Relaxed structures: NaGdSe2

In NaGdSe2, every Gd atom was replaced by Sb or Lu. Each began in the structure of NaGdSe2, and the atoms and the lattice relaxed within its symmetry.

NaGdSe2 (R-3m), spin-polarized, relaxed in PBEsol (VASP):
{"group": "R-3m", "cell": {"a": 4.133, "c": 20.629}, "sites": [["Gd", "3b", 0, 0, 0.5], ["Na", "3a", 0, 0, 0], ["Se", "6c", 0, 0, 0.244]]}

NaGdSe2 (R-3m), spin-polarized, relaxed in r2SCAN (VASP):
{"group": "R-3m", "cell": {"a": 4.172, "c": 20.731}, "sites": [["Gd", "3b", 0, 0, 0.5], ["Na", "3a", 0, 0, 0], ["Se", "6c", 0, 0, 0.2445]]}

NaGdSe2 (R-3m), spin-polarized, relaxed in HSEsol (VASP):
{"group": "R-3m", "cell": {"a": 4.135, "c": 20.63}, "sites": [["Gd", "3b", 0, 0, 0.5], ["Na", "3a", 0, 0, 0], ["Se", "6c", 0, 0, 0.2442]]}

NaGdSe2 (R-3m), spin-polarized, relaxed in HSE06 (VASP):
{"group": "R-3m", "cell": {"a": 4.174, "c": 20.864}, "sites": [["Gd", "3b", 0, 0, 0.5], ["Na", "3a", 0, 0, 0], ["Se", "6c", 0, 0, 0.244]]}

NaSbSe2 (R-3m), relaxed in PBEsol (VASP):
{"group": "R-3m", "cell": {"a": 4.089, "c": 21.022}, "sites": [["Na", "3a", 0, 0, 0], ["Sb", "3b", 0, 0, 0.5], ["Se", "6c", 0, 0, 0.2445]]}

NaSbSe2 (R-3m), relaxed in HSEsol (VASP):
{"group": "R-3m", "cell": {"a": 4.067, "c": 20.99}, "sites": [["Na", "3a", 0, 0, 0], ["Sb", "3b", 0, 0, 0.5], ["Se", "6c", 0, 0, 0.2437]]}

NaLuSe2 (R-3m), relaxed in PBEsol (VASP):
{"group": "R-3m", "cell": {"a": 4.012, "c": 20.711}, "sites": [["Lu", "3b", 0, 0, 0.5], ["Na", "3a", 0, 0, 0], ["Se", "6c", 0, 0, 0.2423]]}

NaLuSe2 (R-3m), relaxed in HSEsol (VASP):
{"group": "R-3m", "cell": {"a": 4.021, "c": 20.69}, "sites": [["Lu", "3b", 0, 0, 0.5], ["Na", "3a", 0, 0, 0], ["Se", "6c", 0, 0, 0.2423]]}

NaLuSe2 (R-3m), held on the lattice of NaGdSe2, relaxed in PBEsol (VASP):
{"group": "R-3m", "cell": {"a": 4.133, "c": 20.629}, "sites": [["Lu", "3b", 0, 0, 0.5], ["Na", "3a", 0, 0, 0], ["Se", "6c", 0, 0, 0.2407]]}

NaLuSe2 (R-3m), held on the lattice of NaGdSe2, relaxed in r2SCAN (VASP):
{"group": "R-3m", "cell": {"a": 4.172, "c": 20.733}, "sites": [["Lu", "3b", 0, 0, 0.5], ["Na", "3a", 0, 0, 0], ["Se", "6c", 0, 0, 0.2409]]}

NaLuSe2 (R-3m), held on the lattice of NaGdSe2, relaxed in HSEsol (VASP):
{"group": "R-3m", "cell": {"a": 4.135, "c": 20.633}, "sites": [["Lu", "3b", 0, 0, 0.5], ["Na", "3a", 0, 0, 0], ["Se", "6c", 0, 0, 0.2408]]}

NaLuSe2 (R-3m), held on the lattice of NaGdSe2, relaxed in HSE06 (VASP):
{"group": "R-3m", "cell": {"a": 4.173, "c": 20.862}, "sites": [["Lu", "3b", 0, 0, 0.5], ["Na", "3a", 0, 0, 0], ["Se", "6c", 0, 0, 0.2406]]}
